Relaxed structures: Co2FeAl

In Co2FeAl, one Co atom in 16 was replaced by Ag, Cd or Pb. All runs used one cell of 32 atoms, in which the atoms and the lattice relaxed.

Ag substituting for Co in Co2FeAl (Fm-3m), 1 in 16, spin-polarized, relaxed in PBEsol:
{"group": "F-43m", "cell": {"a": 11.337}, "sites": [["Ag", "4a", 0, 0, 0], ["Al", "16e", 0.1242, 0.1242, 0.3758], ["Al", "16e", 0.1286, 0.1286, 0.8714], ["Co", "4b", 0, 0, 0.5], ["Co", "4c", 0.25, 0.25, 0.25], ["Co", "4d", 0.25, 0.25, 0.75], ["Co", "24f", 0, 0, 0.2506], ["Co", "24g", 0, 0.25, 0.25], ["Fe", "16e", 0.1246, 0.1246, 0.6246], ["Fe", "16e", 0.1298, 0.1298, 0.1298]]}

Ag substituting for Co in Co2FeAl (Fm-3m), 1 in 16, spin-polarized, relaxed in r2SCAN:
{"group": "F-43m", "cell": {"a": 11.43}, "sites": [["Ag", "4a", 0, 0, 0], ["Al", "16e", 0.1236, 0.1236, 0.3764], ["Al", "16e", 0.1295, 0.1295, 0.8706], ["Co", "4b", 0, 0, 0.5], ["Co", "4c", 0.25, 0.25, 0.25], ["Co", "4d", 0.25, 0.25, 0.75], ["Co", "24f", 0, 0, 0.249], ["Co", "24g", 0.0004, 0.25, 0.25], ["Fe", "16e", 0.1246, 0.1246, 0.6246], ["Fe", "16e", 0.1307, 0.1307, 0.1307]]}

Cd substituting for Co in Co2FeAl (Fm-3m), 1 in 16, spin-polarized, relaxed in PBEsol:
{"group": "F-43m", "cell": {"a": 11.356}, "sites": [["Al", "16e", 0.1243, 0.1243, 0.3757], ["Al", "16e", 0.1305, 0.1305, 0.8695], ["Cd", "4a", 0, 0, 0], ["Co", "4b", 0, 0, 0.5], ["Co", "4c", 0.25, 0.25, 0.25], ["Co", "4d", 0.25, 0.25, 0.75], ["Co", "24f", 0, 0, 0.2506], ["Co", "24g", 0.0004, 0.25, 0.25], ["Fe", "16e", 0.1242, 0.1242, 0.6242], ["Fe", "16e", 0.1298, 0.1298, 0.1298]]}

Cd substituting for Co in Co2FeAl (Fm-3m), 1 in 16, spin-polarized, relaxed in r2SCAN:
{"group": "F-43m", "cell": {"a": 11.47}, "sites": [["Al", "16e", 0.1234, 0.1234, 0.3766], ["Al", "16e", 0.1317, 0.1317, 0.8683], ["Cd", "4a", 0, 0, 0], ["Co", "4b", 0, 0, 0.5], ["Co", "4c", 0.25, 0.25, 0.25], ["Co", "4d", 0.25, 0.25, 0.75], ["Co", "24f", 0, 0, 0.2483], ["Co", "24g", 0.0006, 0.25, 0.25], ["Fe", "16e", 0.1243, 0.1243, 0.6243], ["Fe", "16e", 0.1317, 0.1317, 0.1317]]}

Pb substituting for Co in Co2FeAl (Fm-3m), 1 in 16, spin-polarized, relaxed in PBEsol:
{"group": "F-43m", "cell": {"a": 11.421}, "sites": [["Al", "16e", 0.1242, 0.1242, 0.3758], ["Al", "16e", 0.1342, 0.1342, 0.8658], ["Co", "4b", 0, 0, 0.5], ["Co", "4c", 0.25, 0.25, 0.25], ["Co", "4d", 0.25, 0.25, 0.75], ["Co", "24f", 0, 0, 0.2505], ["Co", "24g", 0.0007, 0.25, 0.25], ["Fe", "16e", 0.1235, 0.1235, 0.6235], ["Fe", "16e", 0.1314, 0.1314, 0.1314], ["Pb", "4a", 0, 0, 0]]}

Pb substituting for Co in Co2FeAl (Fm-3m), 1 in 16, spin-polarized, relaxed in r2SCAN:
{"group": "F-43m", "cell": {"a": 11.538}, "sites": [["Al", "16e", 0.1234, 0.1234, 0.3766], ["Al", "16e", 0.135, 0.135, 0.865], ["Co", "4b", 0, 0, 0.5], ["Co", "4c", 0.25, 0.25, 0.25], ["Co", "4d", 0.25, 0.25, 0.75], ["Co", "24f", 0, 0, 0.249], ["Co", "24g", 0.0007, 0.25, 0.25], ["Fe", "16e", 0.1237, 0.1237, 0.6237], ["Fe", "16e", 0.133, 0.133, 0.133], ["Pb", "4a", 0, 0, 0]]}
